Cs2CeI6 (P-3m1)

Cs2CeI6 was built from Cs2UCl6 (P-3m1) by replacing Cl by I, then replacing U by Ce.

We optimised the atoms and lattice with plane-wave PBEsol in our DFT code, keeping the symmetry. We then ran the hybrid HSE06 (our DFT code) and PBEsol+SOC (VASP) on the result. For comparison we relaxed it with the machine-learned potential SevenNet-0.

Computing times, on virtual CPUs of a shared AMD EPYC server
Method | k-points | One run
PBEsol (our DFT code) | 5×5×5 | 83 s on 1 CPU
PBEsol+SOC (VASP) | 5×5×5 | not given
r2SCAN (VASP) | 5×5×5 | not given
M06-SX (VASP) | 3×3×3 | not given
HSE06 (our DFT code) | 5×5×5 | 2.3 min on 16 CPUs
SevenNet-0 | n/a | under 1 s on 1 CPU
One run is the wall time to compute the 9-atom cell from scratch, at fixed geometry with those k-points, plus any analysis of its bands, orbitals and charges, which differs between methods.

The formation energy's elemental references include the I2 molecule.

The crystal is trigonal (P-3m1). Its primitive cell in fractional coordinates:
a, b, c = 8.248, 8.248, 6.803 Å; α, β, γ = 90°, 90°, 120°
I 0.8286 0.1714 0.7485
I 0.8286 0.6573 0.7485
I 0.3427 0.1714 0.7485
I 0.1714 0.8286 0.2515
I 0.1714 0.3427 0.2515
I 0.6573 0.8286 0.2515
Cs 0.6667 0.3333 0.2373
Cs 0.3333 0.6667 0.7627
Ce 0 0 0

Ce has 6 I at 2.99 Å.

Property | Method and value
Band gap (eV) | PBEsol gives 0.78, HSE06 gives 1.77, PBEsol+SOC gives 0.69
Formation energy (eV/atom) | PBEsol gives −1.564, SevenNet-0 gives −1.547
Volume per atom (Å³) | PBEsol gives 44.53, SevenNet-0 gives 50.78
Bulk modulus (GPa) | PBEsol gives 11
Harmonic-mean hole mass (m_e) | PBEsol gives 0.90, HSE06 gives 0.87
Shear modulus (GPa) | PBEsol gives 4
Debye temperature from elasticity (K) | PBEsol gives 84
Highest TO phonon at Γ (cm⁻¹) | PBEsol gives 166, SevenNet-0 gives 129

In PBEsol the gap is direct; the valence edge is mainly I p; the conduction edge is mainly Ce f.

At 0 K, PBEsol finds no imaginary vibration at the zone centre, though SevenNet-0 finds almost no stiffness against one strain.